Relaxed structures: MoSeTe

A uniaxial stress strained a sheet of MoSeTe in its plane, at right angles to a shortest lattice vector. Positive strain is tensile. The atoms and the rest of the lattice relaxed, so that the only stress is the imposed one.

A sheet of MoSeTe, -0.75% uniaxial strain in its plane, at right angles to a shortest lattice vector, relaxed in PBE (VASP):
3
Lattice="2.9538 -1.7212 0 0 3.4423 0 0 0 16.4901" pbc="T T F"
Te 1.968 0 6.502
Mo 0.987 1.721 8.372
Se 1.968 0 9.992

A sheet of MoSeTe, +0.75% uniaxial strain in its plane, at right angles to a shortest lattice vector, relaxed in PBE (VASP):
3
Lattice="2.9985 -1.7154 0 0 3.4307 0 0 0 16.4901" pbc="T T F"
Te 2 0 6.509
Mo 0.997 1.715 8.372
Se 2 0 9.985

A sheet of MoSeTe, +1.5% uniaxial strain in its plane, at right angles to a shortest lattice vector, relaxed in PBE (VASP):
3
Lattice="3.0208 -1.7128 0 0 3.4256 0 0 0 16.4901" pbc="T T F"
Te 2.016 0 6.513
Mo 1.002 1.713 8.372
Se 2.016 0 9.981

A sheet of MoSeTe, +1.5% uniaxial strain in its plane, at right angles to a shortest lattice vector, other dimensions held, relaxed in PBE (VASP):
3
Lattice="3.0208 -1.7183 0 0 3.4365 0 0 0 16.4901" pbc="T T F"
Te 2.016 0 6.515
Mo 1.003 1.718 8.371
Se 2.016 0 9.98
